Relaxed structures: PbSi9

Films of PbSi9 with (11-20) faces were cut to different thicknesses. Each has the bulk's composition, and bare surfaces. The in-plane lattice was held at the bulk's, and all atoms relaxed.

The (11-20) surface of PbSi9 (R3m), 4.0 Å film, relaxed in PBE:
20
Lattice="16.4998 0 0 -0.9462 6.7779 0 0 0 14.9756" pbc="T T F"
Pb 8.258 2.541 5.675
Si 8.24 5.348 6.51
Si 1.322 1.53 6.616
Si 5.849 5.687 6.945
Si 13.504 5.999 6.946
Si 11.777 2.404 7.088
Si 10.517 0.411 7.213
Si 4.689 3.762 7.416
Si 2.829 0.007 7.463
Si 15.618 1.117 7.46
Si 2.356 3.396 7.513
Si 15.145 4.506 7.516
Si 5.162 0.373 7.559
Si 10.044 3.8 7.762
Si 11.304 5.793 7.887
Si 6.322 2.298 8.031
Si 13.977 2.61 8.029
Si 0.848 4.918 8.359
Si 8.713 1.959 8.465
Pb 7.785 5.93 9.301

The (11-20) surface of PbSi9 (R3m), 5.9 Å film, relaxed in PBE:
30
Lattice="16.4998 0 0 -0.9462 6.7779 0 0 0 16.9511" pbc="T T F"
Pb 7.869 2.644 5.519
Si 7.335 6.645 5.753
Si 10.329 3.036 6.667
Si 5.41 6.112 6.86
Si 15.524 0.854 7.228
Si 1.293 1.478 7.246
Si 2.495 3.44 7.221
Si 4.81 3.894 7.197
Si 11.522 4.992 7.213
Si 13.822 5.458 7.196
Si 2.763 0.182 8.476
Si 5.137 0.517 8.476
Si 11.69 2.239 8.476
Si 14.14 2.248 8.476
Si 6.287 2.565 8.476
Si 8.635 3.452 8.476
Si 15.31 4.223 8.476
Si 1.123 4.808 8.476
Pb 7.959 6.093 8.476
Si 10.635 6.707 8.476
Si 15.524 0.854 9.723
Si 1.293 1.478 9.705
Si 2.495 3.44 9.73
Si 11.522 4.992 9.739
Si 4.81 3.894 9.754
Si 13.822 5.458 9.756
Si 5.41 6.112 10.091
Si 10.329 3.036 10.284
Si 7.335 6.645 11.198
Pb 7.869 2.644 11.432

The (11-20) surface of PbSi9 (R3m), 7.9 Å film, relaxed in PBE:
40
Lattice="16.4998 0 0 -0.9462 6.7779 0 0 0 18.9267" pbc="T T F"
Si 6.94 6.328 5.673
Si 1.646 3.755 6.238
Si 15.493 1.104 6.32
Si 11.675 2.636 6.324
Pb 8.924 2.029 6.398
Si 4.927 6.258 6.834
Si 3.802 4.221 6.991
Si 1.147 1.602 7.093
Si 12.006 4.807 7.157
Si 14.119 5.723 7.152
Si 7.522 3.42 8.264
Pb 8.095 6.047 8.301
Si 14.784 2.003 8.449
Si 1.176 4.698 8.418
Si 2.482 0.287 8.515
Si 4.8 0.734 8.505
Si 12.373 1.833 8.478
Si 5.217 3.062 8.45
Si 10.867 6.28 8.539
Si 15.317 4.34 8.57
Si 15.79 0.951 10.356
Si 11.34 2.891 10.387
Si 2.009 3.676 10.412
Si 4.326 4.123 10.422
Si 11.9 5.221 10.449
Si 1.649 1.309 10.509
Si 14.311 5.392 10.477
Si 4.743 6.451 10.476
Pb 8.568 2.658 10.625
Si 7.995 0.031 10.662
Si 12.479 1.418 11.77
Si 14.592 2.334 11.775
Si 0.674 4.991 11.834
Si 4.275 0.832 11.936
Si 5.4 2.869 12.093
Pb 8.451 5.418 12.529
Si 15.02 4.493 12.607
Si 11.202 6.025 12.603
Si 2.119 0.366 12.689
Si 7.413 2.939 13.254
